Relaxed structures: K2S

Films of K2S with (111) faces were cut to different thicknesses. Each has the bulk's composition, and bare surfaces. The in-plane lattice was held at the bulk's, and all atoms relaxed.

The (111) surface of K2S (Fm-3m), 4.3 Å film, relaxed in r2SCAN (VASP):
3
Lattice="5.2392 0 0 -2.6196 4.5373 0 0 0 15.1556" pbc="T T F"
K 0 0 6.509
S 2.62 1.512 7.578
K 0 3.025 8.647

The (111) surface of K2S (Fm-3m), 4.3 Å film, relaxed in PBE (VASP):
3
Lattice="5.2803 0 0 -2.6401 4.5728 0 0 0 15.1556" pbc="T T F"
K 0 0 6.507
S 2.64 1.524 7.578
K 0 3.049 8.649

The (111) surface of K2S (Fm-3m), 4.3 Å film, relaxed in LDA (SIESTA):
3
Lattice="5.0939 0 0 -2.547 4.4115 0 0 0 15.1556" pbc="T T F"
K 0 0 6.519
S 2.547 1.47 7.578
K 0 2.941 8.637

The (111) surface of K2S (Fm-3m), 8.6 Å film, relaxed in r2SCAN (VASP):
6
Lattice="5.2392 0 0 -2.6196 4.5373 0 0 0 19.4669" pbc="T T F"
K 0 0 6.54
S 2.62 1.512 7.578
K 0 3.025 8.677
K 2.62 1.512 10.79
S 0 3.025 11.889
K 0 0 12.927

The (111) surface of K2S (Fm-3m), 8.6 Å film, relaxed in PBE (VASP):
6
Lattice="5.2803 0 0 -2.6401 4.5728 0 0 0 19.4669" pbc="T T F"
K 0 0 6.518
S 2.64 1.524 7.56
K 0 3.049 8.665
K 2.64 1.524 10.802
S 0 3.049 11.907
K 0 0 12.949

The (111) surface of K2S (Fm-3m), 8.6 Å film, relaxed in LDA (SIESTA):
6
Lattice="5.0939 0 0 -2.547 4.4115 0 0 0 19.4669" pbc="T T F"
K 0 0 6.623
S 2.547 1.47 7.63
K 0 2.941 8.715
K 2.547 1.47 10.752
S 0 2.941 11.837
K 0 0 12.844

The (111) surface of K2S (Fm-3m), 12.9 Å film, relaxed in r2SCAN (VASP):
9
Lattice="5.2392 0 0 -2.6196 4.5373 0 0 0 23.7782" pbc="T T F"
K 0 0 6.558
S 2.62 1.512 7.596
K 0 3.025 8.688
K 2.62 1.512 10.815
S 0 3.025 11.889
K 0 0 12.964
K 0 3.025 15.09
S 0 0 16.182
K 2.62 1.512 17.22

The (111) surface of K2S (Fm-3m), 12.9 Å film, relaxed in PBE (VASP):
9
Lattice="5.2803 0 0 -2.6401 4.5728 0 0 0 23.7782" pbc="T T F"
K 0 0 6.516
S 2.64 1.524 7.558
K 0 3.049 8.658
K 2.64 1.524 10.806
S 0 3.049 11.889
K 0 0 12.973
K 0 3.049 15.12
S 0 0 16.22
K 2.64 1.524 17.263

The (111) surface of K2S (Fm-3m), 12.9 Å film, relaxed in LDA (SIESTA):
9
Lattice="5.0939 0 0 -2.547 4.4115 0 0 0 23.7782" pbc="T T F"
K 0 0 6.698
S 2.547 1.47 7.705
K 0 2.941 8.781
K 2.547 1.47 10.84
S 0 2.941 11.889
K 0 0 12.938
K 0 2.941 14.997
S 0 0 16.073
K 2.547 1.47 17.081

The (111) surface of K2S (Fm-3m), 17.2 Å film, relaxed in r2SCAN (VASP):
12
Lattice="5.2392 0 0 -2.6196 4.5373 0 0 0 28.0895" pbc="T T F"
K 0 0 6.566
S 2.62 1.512 7.606
K 0 3.025 8.7
K 2.62 1.512 10.827
S 0 3.025 11.904
K 0 0 12.975
K 0 3.025 15.115
S 0 0 16.185
K 2.62 1.512 17.263
K 0 0 19.389
S 2.62 1.512 20.484
K 0 3.025 21.524

The (111) surface of K2S (Fm-3m), 17.2 Å film, relaxed in PBE (VASP):
12
Lattice="5.2803 0 0 -2.6401 4.5728 0 0 0 28.0895" pbc="T T F"
K 0 0 6.513
S 2.64 1.524 7.555
K 0 3.049 8.656
K 2.64 1.524 10.803
S 0 3.049 11.887
K 0 0 12.966
K 0 3.049 15.123
S 0 0 16.203
K 2.64 1.524 17.286
K 0 0 19.433
S 2.64 1.524 20.534
K 0 3.049 21.576

The (111) surface of K2S (Fm-3m), 17.2 Å film, relaxed in LDA (SIESTA):
12
Lattice="5.0939 0 0 -2.547 4.4115 0 0 0 28.0895" pbc="T T F"
K 0 0 6.773
S 2.547 1.47 7.781
K 0 2.941 8.857
K 2.547 1.47 10.916
S 0 2.941 11.965
K 0 0 13.005
K 0 2.941 15.085
S 0 0 16.124
K 2.547 1.47 17.174
K 0 0 19.233
S 2.547 1.47 20.309
K 0 2.941 21.316
